Relaxed structures: CoSbS

Films of CoSbS with (001) faces were cut to different thicknesses. Each has the bulk's composition, and bare surfaces. Indices refer to the conventional cell of the ordered crystal (P213). The in-plane lattice was held at the bulk's, and all atoms relaxed.

CoSbS (P213), relaxed in PBE (VASP):
{"group": "P2_13", "cell": {"a": 5.844}, "sites": [["Co", "4a", 0.0195, 0.0195, 0.0195], ["S", "4a", 0.1227, 0.8773, 0.3773], ["Sb", "4a", 0.1283, 0.6283, 0.8717]]}

The (001) surface of CoSbS (P213), 5.8 Å film, relaxed in PBE (VASP):
12
Lattice="5.8437 0 0 0 5.8437 0 0 0 17.4218" pbc="T T F"
Sb 3.604 3.871 6.699
S 4.869 0.784 6.781
Co 5.764 2.698 7.26
S 1.987 2.081 7.569
Sb 0.69 5.003 7.851
Co 2.974 0.172 8.051
Co 2.87 3.094 9.371
Sb 5.154 2.081 9.571
S 3.857 5.003 9.853
Co 0.079 5.62 10.162
S 0.975 3.706 10.641
Sb 2.24 0.949 10.723

The (001) surface of CoSbS (P213), 8.8 Å film, relaxed in PBE (VASP):
18
Lattice="5.8437 0 0 0 5.8437 0 0 0 20.3437" pbc="T T F"
Sb 3.768 3.958 6.485
S 5.037 0.967 6.734
Co 0.066 2.894 7.278
Co 3.105 0.243 7.662
S 2.186 2.328 7.805
Sb 0.75 5.193 7.928
Sb 5.06 2.147 9.467
S 3.66 5.074 9.499
Co 2.812 3.074 10.051
Co 5.733 5.691 10.292
S 0.738 3.691 10.845
Sb 2.138 0.775 10.876
Sb 3.671 3.572 12.416
S 5.108 0.594 12.538
Co 0.184 2.678 12.682
Co 2.988 0.028 13.066
S 2.115 1.955 13.61
Sb 0.846 4.807 13.859

The (001) surface of CoSbS (P213), 11.7 Å film, relaxed in PBE (VASP):
24
Lattice="5.8437 0 0 0 5.8437 0 0 0 23.2656" pbc="T T F"
Sb 3.793 3.864 6.485
S 5.083 0.88 6.711
Co 0.096 2.813 7.273
Co 3.136 0.151 7.619
S 2.216 2.246 7.829
Sb 0.777 5.118 7.945
Sb 5.084 2.085 9.449
S 3.658 5.018 9.484
Co 2.815 2.986 10.044
Co 5.744 5.643 10.296
Sb 2.178 0.688 10.904
S 0.728 3.571 10.886
S 5.115 0.649 12.379
Sb 3.666 3.609 12.361
Co 0.1 2.721 12.97
Co 3.029 0.064 13.221
S 2.185 2.096 13.782
Sb 0.76 5.007 13.817
Sb 5.066 2.196 15.321
S 3.628 5.168 15.437
Co 2.708 3.072 15.646
Co 5.748 5.735 15.993
S 0.761 3.802 16.554
Sb 2.051 0.942 16.78
